Relaxed structures: Mo2Se3Te

Biaxial strain was applied to Mo2Se3Te in the (0001) plane. Positive strain is tensile. The atoms and the rest of the lattice relaxed, so that the only stress is the imposed one.

Mo2Se3Te (P3m1), -2.25% biaxial strain in the (0001) plane, relaxed in PBE+D3(BJ) (VASP):
{"group": "P3m1", "cell": {"a": 3.256, "c": 13.089}, "sites": [["Mo", "1a", 0, 0, 0.7539], ["Mo", "1c", "2/3", "1/3", 0.2393], ["Se", "1a", 0, 0, 0.1118], ["Se", "1c", "2/3", "1/3", 0.6254], ["Se", "1c", "2/3", "1/3", 0.8827], ["Te", "1a", 0, 0, 0.3869]]}

Mo2Se3Te (P3m1), -2.25% biaxial strain in the (0001) plane, other dimensions held, relaxed in PBE+D3(BJ) (VASP):
{"group": "P3m1", "cell": {"a": 3.256, "c": 12.963}, "sites": [["Mo", "1a", 0, 0, 0.754], ["Mo", "1c", "2/3", "1/3", 0.2392], ["Se", "1a", 0, 0, 0.1107], ["Se", "1c", "2/3", "1/3", 0.6244], ["Se", "1c", "2/3", "1/3", 0.8838], ["Te", "1a", 0, 0, 0.388]]}
